Relaxed structures: RuVO3

In RuVO3, every V atom was replaced by Ni or Ir. Each began in the structure of RuVO3, and the atoms and the lattice relaxed within its symmetry.

RuIrO3 (R3c), relaxed in PBE (VASP):
{"group": "R3c", "cell": {"a": 5.35, "c": 13.28}, "sites": [["Ir", "6a", 0, 0, 0.1519], ["O", "18b", 0.022, 0.3546, 0.9169], ["Ru", "6a", 0, 0, 0.3474]]}
